Relaxed structures: Ni2CuAl3

In Ni2CuAl3, a fraction x of the Cu atoms was replaced by Ag. Every composition used one cell of 12 atoms with 2 of these sites, and the atoms and the lattice relaxed.

Ni2CuAl3 (P2/m), relaxed in r2SCAN (our DFT code):
{"group": "P2/m", "cell": {"a": 4.087, "b": 2.893, "c": 6.456, "beta": 108.26}, "sites": [["Al", "1e", 0.5, 0.5, 0], ["Al", "2n", 0.1713, 0.5, 0.3422], ["Cu", "1a", 0, 0, 0], ["Ni", "2m", 0.3344, 0, 0.669]]}

Ni2CuAl3 (P2/m), relaxed in PBEsol (our DFT code):
{"group": "P2/m", "cell": {"a": 4.083, "b": 2.893, "c": 6.452, "beta": 108.26}, "sites": [["Al", "1e", 0.5, 0.5, 0], ["Al", "2n", 0.1714, 0.5, 0.3422], ["Cu", "1a", 0, 0, 0], ["Ni", "2m", 0.3344, 0, 0.6694]]}

Ni2CuAl3 (P2/m), relaxed in MS1 (VASP):
{"group": "P2/m", "cell": {"a": 4.094, "b": 2.884, "c": 6.468, "beta": 108.22}, "sites": [["Al", "1e", 0.5, 0.5, 0], ["Al", "2n", 0.1723, 0.5, 0.3423], ["Cu", "1a", 0, 0, 0], ["Ni", "2m", 0.3331, 0, 0.67]]}

Ni2CuAl3 (P2/m), relaxed in HSE06 (our DFT code):
{"group": "P2/m", "cell": {"a": 4.108, "b": 2.885, "c": 6.501, "beta": 108.31}, "sites": [["Al", "1e", 0.5, 0.5, 0], ["Al", "2n", 0.1728, 0.5, 0.3452], ["Cu", "1a", 0, 0, 0], ["Ni", "2m", 0.3354, 0, 0.6712]]}

Ni4CuAgAl6 (C2/m), relaxed in r2SCAN (our DFT code):
{"group": "C2/m", "cell": {"a": 8.352, "b": 5.81, "c": 6.57, "beta": 108.21}, "sites": [["Ag", "2a", 0, 0, 0], ["Al", "4e", 0.25, 0.25, 0], ["Al", "8j", 0.0884, 0.257, 0.3517], ["Cu", "2b", 0, 0.5, 0], ["Ni", "4i", 0.1657, 0, 0.6677], ["Ni", "4i", 0.1689, 0.5, 0.6753]]}

Ni4CuAgAl6 (C2/m), relaxed in PBEsol (our DFT code):
{"group": "C2/m", "cell": {"a": 8.337, "b": 5.81, "c": 6.557, "beta": 108.16}, "sites": [["Ag", "2a", 0, 0, 0], ["Al", "4e", 0.25, 0.25, 0], ["Al", "8j", 0.0884, 0.2571, 0.3515], ["Cu", "2b", 0, 0.5, 0], ["Ni", "4i", 0.1652, 0, 0.6678], ["Ni", "4i", 0.1694, 0.5, 0.676]]}

Ni4CuAgAl6 (C2/m), relaxed in MS1 (VASP):
{"group": "C2/m", "cell": {"a": 8.341, "b": 5.822, "c": 6.56, "beta": 108.16}, "sites": [["Ag", "2a", 0, 0, 0], ["Al", "4e", 0.25, 0.25, 0], ["Al", "8j", 0.0879, 0.2566, 0.3507], ["Cu", "2b", 0, 0.5, 0], ["Ni", "4i", 0.1658, 0, 0.6683], ["Ni", "4i", 0.1698, 0.5, 0.6744]]}

Ni4CuAgAl6 (C2/m), relaxed in HSE06 (our DFT code):
{"group": "C2/m", "cell": {"a": 8.388, "b": 5.797, "c": 6.607, "beta": 108.24}, "sites": [["Ag", "2a", 0, 0, 0], ["Al", "4e", 0.25, 0.25, 0], ["Al", "8j", 0.0888, 0.2563, 0.3542], ["Cu", "2b", 0, 0.5, 0], ["Ni", "4i", 0.1667, 0, 0.67], ["Ni", "4i", 0.1696, 0.5, 0.6774]]}

Ni2AgAl3 (P2/m), relaxed in r2SCAN (our DFT code):
{"group": "P2/m", "cell": {"a": 4.254, "b": 2.924, "c": 6.674, "beta": 108.3}, "sites": [["Ag", "1a", 0, 0, 0], ["Al", "1e", 0.5, 0.5, 0], ["Al", "2n", 0.1809, 0.5, 0.3602], ["Ni", "2m", 0.3361, 0, 0.6738]]}

Ni2AgAl3 (P2/m), relaxed in PBEsol (our DFT code):
{"group": "P2/m", "cell": {"a": 4.245, "b": 2.922, "c": 6.659, "beta": 108.29}, "sites": [["Ag", "1a", 0, 0, 0], ["Al", "1e", 0.5, 0.5, 0], ["Al", "2n", 0.1808, 0.5, 0.3598], ["Ni", "2m", 0.3361, 0, 0.6743]]}

Ni2AgAl3 (P2/m), relaxed in HSE06 (our DFT code):
{"group": "P2/m", "cell": {"a": 4.266, "b": 2.925, "c": 6.699, "beta": 108.45}, "sites": [["Ag", "1a", 0, 0, 0], ["Al", "1e", 0.5, 0.5, 0], ["Al", "2n", 0.1814, 0.5, 0.362], ["Ni", "2m", 0.3372, 0, 0.6753]]}
